Relaxed structures: MoSSe

In MoSSe, every Mo atom was replaced by Sn, W or Re. Each began in the structure of MoSSe, and the atoms and the lattice relaxed within its symmetry.

SnSSe (P63mc), held on the lattice of MoSSe, relaxed in PBE+D3(BJ) (VASP):
{"group": "P6_3mc", "cell": {"a": 3.212, "c": 12.37}, "sites": [["S", "2b", "1/3", "2/3", 0.0988], ["Se", "2b", "1/3", "2/3", 0.4118], ["Sn", "2b", "1/3", "2/3", 0.7395]]}
